Relaxed structures: ScAuAg

Films of ScAuAg with (110) faces were cut to different thicknesses. Each has the bulk's composition, and bare surfaces. The in-plane lattice was held at the bulk's, and all atoms relaxed.

The (110) surface of ScAuAg (I4mm), 5.0 Å film, relaxed in r2SCAN:
6
Lattice="5.0683 0.0007 0 -2.4708 4.3514 0 0 0 15.4792" pbc="T T F"
Au 1.198 0.68 6.546
Sc 3.823 2.171 6.538
Ag 1.304 3.617 6.48
Au -0.037 2.856 8.934
Sc 2.588 4.347 8.941
Ag 2.539 1.442 9

The (110) surface of ScAuAg (I4mm), 5.0 Å film, relaxed in PBEsol:
6
Lattice="5.0209 0 0 -2.4483 4.3117 0 0 0 15.4792" pbc="T T F"
Sc 3.785 2.149 6.531
Ag 1.294 3.586 6.507
Au 1.186 0.673 6.571
Au -0.038 2.829 8.908
Sc 2.561 4.305 8.948
Ag 2.519 1.43 8.972

The (110) surface of ScAuAg (I4mm), 7.4 Å film, relaxed in r2SCAN:
9
Lattice="5.0683 0.0007 0 -2.4708 4.3514 0 0 0 17.9583" pbc="T T F"
Au 1.213 0.689 6.546
Sc 3.828 2.174 6.467
Ag 1.298 3.614 6.53
Ag 2.537 1.441 8.979
Au -0.064 2.841 8.979
Sc 2.59 4.348 8.979
Au 1.213 0.689 11.412
Ag 1.298 3.614 11.428
Sc 3.828 2.174 11.491

The (110) surface of ScAuAg (I4mm), 7.4 Å film, relaxed in PBEsol:
9
Lattice="5.0209 0 0 -2.4483 4.3117 0 0 0 17.9583" pbc="T T F"
Sc 3.789 2.151 6.476
Au 1.204 0.684 6.579
Ag 1.284 3.58 6.561
Ag 2.518 1.43 8.979
Au -0.062 2.816 8.979
Sc 2.562 4.306 8.979
Au 1.204 0.684 11.379
Ag 1.284 3.58 11.397
Sc 3.789 2.151 11.483

The (110) surface of ScAuAg (I4mm), 9.9 Å film, relaxed in r2SCAN:
12
Lattice="5.0683 0.0007 0 -2.4708 4.3514 0 0 0 20.4375" pbc="T T F"
Sc 3.831 2.175 6.448
Au 1.222 0.694 6.529
Ag 1.301 3.616 6.505
Ag 2.521 1.432 8.998
Au -0.053 2.847 8.965
Sc 2.594 4.35 8.95
Ag 1.286 3.607 11.439
Au 1.183 0.672 11.473
Sc 3.829 2.174 11.487
Ag 2.536 1.44 13.932
Au -0.014 2.869 13.908
Sc 2.595 4.351 13.989

The (110) surface of ScAuAg (I4mm), 9.9 Å film, relaxed in PBEsol:
12
Lattice="5.0209 0 0 -2.4483 4.3117 0 0 0 20.4375" pbc="T T F"
Sc 3.791 2.153 6.473
Ag 1.287 3.582 6.545
Au 1.211 0.687 6.572
Ag 2.499 1.419 9.006
Au -0.047 2.824 8.975
Sc 2.565 4.307 8.966
Ag 1.275 3.575 11.432
Au 1.177 0.668 11.463
Sc 3.789 2.152 11.472
Ag 2.512 1.426 13.892
Au -0.014 2.843 13.866
Sc 2.567 4.308 13.964

The (110) surface of ScAuAg (I4mm), 12.4 Å film, relaxed in r2SCAN:
15
Lattice="5.0683 0.0007 0 -2.4708 4.3514 0 0 0 22.9166" pbc="T T F"
Sc 3.831 2.175 6.446
Au 1.218 0.692 6.52
Ag 1.302 3.617 6.495
Sc 2.594 4.35 8.95
Ag 2.525 1.434 8.977
Au -0.045 2.852 8.952
Au 1.198 0.68 11.458
Sc -1.235 2.176 11.458
Ag 1.274 3.6 11.458
Ag 2.525 1.434 13.939
Au -0.045 2.852 13.965
Sc 2.594 4.35 13.967
Au 1.218 0.692 16.396
Ag 1.302 3.617 16.422
Sc 3.831 2.175 16.47

The (110) surface of ScAuAg (I4mm), 12.4 Å film, relaxed in PBEsol:
15
Lattice="5.0209 0 0 -2.4483 4.3117 0 0 0 22.9166" pbc="T T F"
Sc 3.79 2.152 6.481
Ag 1.289 3.583 6.547
Au 1.207 0.685 6.574
Ag 2.504 1.422 8.997
Au -0.041 2.828 8.972
Sc 2.566 4.308 8.977
Au 1.194 0.678 11.458
Sc 3.793 2.154 11.458
Ag 1.261 3.567 11.458
Ag 2.504 1.422 13.919
Au -0.041 2.828 13.945
Sc 2.566 4.308 13.94
Au 1.207 0.685 16.342
Sc 3.79 2.152 16.435
Ag 1.289 3.583 16.37
